Relaxed structures: NbSn2S6

Sheets with different numbers of layers were taken from layered NbSn2S6, stacked as in the bulk. Each sheet stands free in vacuum, and its atoms and in-plane lattice relaxed.

NbSn2S6 (C2/m), relaxed in r2SCAN+rVV10:
{"group": "C2/m", "cell": {"a": 13.309, "b": 3.558, "c": 8.732, "beta": 103.41}, "sites": [["Nb", "2a", 0, 0, 0], ["S", "4i", 0.0292, 0.5, 0.8134], ["S", "4i", 0.1385, 0, 0.5322], ["S", "4i", 0.1854, 0, 0.1327], ["Sn", "4i", 0.1646, 0.5, 0.3371]]}

A sheet of NbSn2S6 (C2/m), 1 layer, relaxed in r2SCAN+D3(BJ):
9
Lattice="3.5553 0 0 -1.7776 9.6513 0 0 0 16.0482" pbc="T T F"
S 0 4.325 6.528
S 1.778 1.026 6.587
S 1.778 7.608 6.634
Nb 0 0 8.024
Sn 1.778 3.228 7.972
Sn 0 6.423 8.077
S 0 2.043 9.414
S 1.778 5.326 9.52
S 0 8.625 9.461

A sheet of NbSn2S6 (C2/m), 1 layer, relaxed in rVV10:
9
Lattice="3.6186 0 0 -1.8093 9.84 0 0 0 16.0482" pbc="T T F"
S 0 4.415 6.492
S 1.809 1.015 6.573
S 1.809 7.785 6.62
Nb 0 0 8.024
Sn 1.809 3.291 7.96
Sn 0 6.549 8.088
S 0 2.054 9.428
S 0 8.825 9.475
S 1.809 5.425 9.556

A sheet of NbSn2S6 (C2/m), 1 layer, relaxed in r2SCAN+rVV10:
9
Lattice="3.5546 0 0 -1.7773 9.6489 0 0 0 16.0482" pbc="T T F"
S 0 4.323 6.528
S 1.777 1.026 6.588
S 1.777 7.607 6.633
Nb 0 0 8.024
Sn 1.777 3.228 7.974
Sn 0 6.421 8.074
S 0 2.042 9.415
S 1.777 5.326 9.52
S 0 8.623 9.46

A sheet of NbSn2S6 (C2/m), 2 layers, relaxed in r2SCAN+D3(BJ):
18
Lattice="3.5576 0 0 -1.7788 9.6485 0 0 0 21.7901" pbc="T T F"
S 0 4.349 6.388
S 1.779 0.991 6.616
S 1.779 7.694 6.577
Sn 1.779 3.256 7.832
Sn 0 6.45 7.927
Nb 0 0.044 8.141
S 0 2.119 9.358
S 1.779 5.354 9.375
S 0 8.587 9.471
S 0 4.263 12.319
S 1.779 1.083 12.432
S 1.779 7.496 12.415
Nb 1.779 3.157 13.649
Sn 0 6.401 13.863
Sn 1.779 9.594 13.958
S 0 2.21 15.174
S 1.779 5.156 15.213
S 0 8.501 15.402

A sheet of NbSn2S6 (C2/m), 2 layers, relaxed in rVV10:
18
Lattice="3.6313 0 0 -1.8157 9.8375 0 0 0 21.7901" pbc="T T F"
S 0 4.441 6.31
S 1.816 7.9 6.597
S 1.816 0.921 6.683
Sn 1.816 3.304 7.769
Sn 0 6.561 7.897
Nb 0 0.042 8.287
S 0 2.138 9.399
S 1.816 5.445 9.377
S 0 8.745 9.559
S 0 4.357 12.231
S 1.816 1.126 12.391
S 1.816 7.657 12.413
Nb 1.816 3.222 13.503
Sn 0 6.541 13.893
Sn 1.816 9.797 14.021
S 0 2.343 15.107
S 1.816 5.201 15.193
S 0 8.661 15.48

A sheet of NbSn2S6 (C2/m), 2 layers, relaxed in r2SCAN+rVV10:
18
Lattice="3.5588 0 0 -1.7794 9.6511 0 0 0 21.7901" pbc="T T F"
S 0 4.351 6.377
S 1.779 0.99 6.611
S 1.779 7.699 6.568
Sn 1.779 3.258 7.823
Sn 0 6.451 7.915
Nb 0 0.045 8.138
S 0 2.121 9.352
S 1.779 5.357 9.368
S 0 8.589 9.466
S 0 4.265 12.324
S 1.779 1.082 12.438
S 1.779 7.497 12.422
Nb 1.779 3.157 13.652
Sn 0 6.402 13.875
Sn 1.779 9.596 13.967
S 0 2.212 15.179
S 1.779 5.154 15.222
S 0 8.503 15.413
